HfTiN (Pm)

This crystal was modelled from HfZrN (Pm; itself made from Hf2N by substitution) by replacing Zr by Ti.

The geometry is from r2SCAN (VASP, 520 eV cutoff) under symmetry constraints. Values from the machine-learned potential PET-OMat-S follow a separate relaxation.

Computing times, on virtual CPUs of a shared Intel Xeon server
Method | k-points | One run
r2SCAN (VASP) | 6×10×3 | not given
r2SCAN (GPAW) | 6×10×3 | 11 min on 8 CPUs
PET-OMat-S | n/a | under 1 s on 1 CPU
One run is the wall time to compute the 12-atom cell from scratch, at fixed geometry with those k-points, plus any analysis of its bands, orbitals and charges, which differs between methods.

The density of states is a broadened average over interpolated bands, and can be 20% or more from the value at the Fermi level itself.

data_HfTiN
_symmetry_space_group_name_H-M 'Pm'
_symmetry_Int_Tables_number 6
_cell_length_a 5.169
_cell_length_b 3.141
_cell_length_c 10.211
_cell_angle_alpha 90
_cell_angle_beta 91.84
_cell_angle_gamma 90
loop_
_atom_site_label
_atom_site_fract_x
_atom_site_fract_y
_atom_site_fract_z
N1 0.0021 0 0.0043
N2 0.4848 0.5 0.2557
N3 0.0006 0 0.487
N4 0.5188 0.5 0.7536
Ti1 0.2954 0 0.1536
Ti2 0.6804 0 0.354
Ti3 0.1834 0.5 0.3886
Ti4 0.7103 0 0.8525
Hf1 0.7877 0.5 0.1081
Hf2 0.3114 0 0.6402
Hf3 0.8095 0.5 0.6024
Hf4 0.2157 0.5 0.9001

Property | Method and value
Formation energy (eV/atom) | r2SCAN gives −1.424, PET-OMat-S gives −1.307
Volume per atom (Å³) | r2SCAN gives 13.81, PET-OMat-S gives 13.98
Bulk modulus (GPa) | PET-OMat-S gives 192
Density of states within 0.4 eV of E_F (states/eV per atom) | r2SCAN gives 0.44

It has no band gap in r2SCAN, and the states at the Fermi level are mainly Ti d and Hf d.

At 0 K, PET-OMat-S finds no imaginary vibration in a supercell of 48 atoms.